Relaxed structures: Ba3Y4O9

In Ba3Y4O9, every Y atom was replaced by Sc, Er or Bi. Each began in the structure of Ba3Y4O9, and the atoms and the lattice relaxed within its symmetry.

Ba3Sc4O9 (R-3), relaxed in GAM (VASP):
{"group": "R-3", "cell": {"a": 5.877, "c": 24.124}, "sites": [["Ba", "3a", 0, 0, 0], ["Ba", "6c", 0, 0, 0.4209], ["O", "9e", 0, 0.5, 0], ["O", "18f", 0.011, 0.473, 0.444], ["Sc", "6c", 0, 0, 0.1564], ["Sc", "6c", 0, 0, 0.282]]}

Ba3Sc4O9 (R-3), relaxed in vdW-DF-C09 (SIESTA):
{"group": "R-3", "cell": {"a": 5.755, "c": 23.709}, "sites": [["Ba", "3b", 0, 0, 0.5], ["Ba", "6c", 0, 0, 0.0782], ["O", "9d", 0, 0.5, 0.5], ["O", "18f", 0.0096, 0.5042, 0.9432], ["Sc", "6c", 0, 0, 0.2177], ["Sc", "6c", 0, 0, 0.342]]}

Ba3Bi4O9 (R32), relaxed in GAM (VASP):
{"group": "R32", "cell": {"a": 6.435, "c": 28.632}, "sites": [["Ba", "3b", 0, 0, 0.5], ["Ba", "6c", 0, 0, 0.093], ["Bi", "6c", 0, 0, 0.2155], ["Bi", "6c", 0, 0, 0.3684], ["O", "9e", 0, 0.4315, 0.5], ["O", "18f", 0.0355, 0.6165, 0.0742]]}

Ba3Bi4O9 (R32), relaxed in r2SCAN (our DFT code):
{"group": "R32", "cell": {"a": 6.333, "c": 27.466}, "sites": [["Ba", "3b", 0, 0, 0.5], ["Ba", "6c", 0, 0, 0.0912], ["Bi", "6c", 0, 0, 0.2167], ["Bi", "6c", 0, 0, 0.3645], ["O", "9e", 0, 0.4404, 0.5], ["O", "18f", 0.0374, 0.6121, 0.0729]]}

Ba3Bi4O9 (R32), relaxed in vdW-DF-C09 (SIESTA):
{"group": "R32", "cell": {"a": 6.304, "c": 26.18}, "sites": [["Ba", "3b", 0, 0, 0.5], ["Ba", "6c", 0, 0, 0.0876], ["Bi", "6c", 0, 0, 0.2192], ["Bi", "6c", 0, 0, 0.3517], ["O", "9e", 0, 0.4262, 0.5], ["O", "18f", 0.0219, 0.6076, 0.0646]]}

Ba3Sc4O9 (R3), held on the lattice of Ba3Y4O9, relaxed in PBEsol (VASP):
{"group": "R3", "cell": {"a": 6.046, "c": 25.28}, "sites": [["Ba", "3a", 0, 0, 0.1646], ["Ba", "3a", 0, 0, 0.5644], ["Ba", "3a", 0, 0, 0.9971], ["O", "9b", 0.0182, 0.5488, 0.0332], ["O", "9b", 0.1431, 0.344, 0.476], ["O", "9b", 0.1661, 0.8269, 0.9167], ["Sc", "3a", 0, 0, 0.2974], ["Sc", "3a", 0, 0, 0.4227], ["Sc", "3a", 0, 0, 0.7381], ["Sc", "3a", 0, 0, 0.8608]]}

Ba3Sc4O9 (R3), held on the lattice of Ba3Y4O9, relaxed in GAM (VASP):
{"group": "R3", "cell": {"a": 6.165, "c": 25.708}, "sites": [["Ba", "3a", 0, 0, 0.1589], ["Ba", "3a", 0, 0, 0.5608], ["Ba", "3a", 0, 0, 0.9971], ["O", "9b", 0.015, 0.5739, 0.0384], ["O", "9b", 0.1265, 0.3497, 0.4777], ["O", "9b", 0.151, 0.8095, 0.9166], ["Sc", "3a", 0, 0, 0.29], ["Sc", "3a", 0, 0, 0.4191], ["Sc", "3a", 0, 0, 0.7399], ["Sc", "3a", 0, 0, 0.8591]]}

Ba3Sc4O9 (R3), held on the lattice of Ba3Y4O9, relaxed in r2SCAN (our DFT code):
{"group": "R3", "cell": {"a": 6.097, "c": 25.438}, "sites": [["Ba", "3a", 0, 0, 0.164], ["Ba", "3a", 0, 0, 0.5652], ["Ba", "3a", 0, 0, 0.9973], ["O", "9b", 0.0179, 0.5424, 0.0335], ["O", "9b", 0.148, 0.3459, 0.4761], ["O", "9b", 0.1675, 0.8275, 0.9168], ["Sc", "3a", 0, 0, 0.2966], ["Sc", "3a", 0, 0, 0.4221], ["Sc", "3a", 0, 0, 0.7383], ["Sc", "3a", 0, 0, 0.8603]]}

Ba3Sc4O9 (R3), held on the lattice of Ba3Y4O9, relaxed in vdW-DF-C09 (SIESTA):
{"group": "R3", "cell": {"a": 6.064, "c": 25.289}, "sites": [["Ba", "3a", 0, 0, 0.0016], ["Ba", "3a", 0, 0, 0.4308], ["Ba", "3a", 0, 0, 0.8355], ["O", "9b", 0.0042, 0.5029, 0.4168], ["O", "9b", 0.0094, 0.4883, 0.858], ["O", "9b", 0.1532, 0.8028, 0.3022], ["Sc", "3a", 0, 0, 0.1385], ["Sc", "3a", 0, 0, 0.2627], ["Sc", "3a", 0, 0, 0.5755], ["Sc", "3a", 0, 0, 0.7012]]}
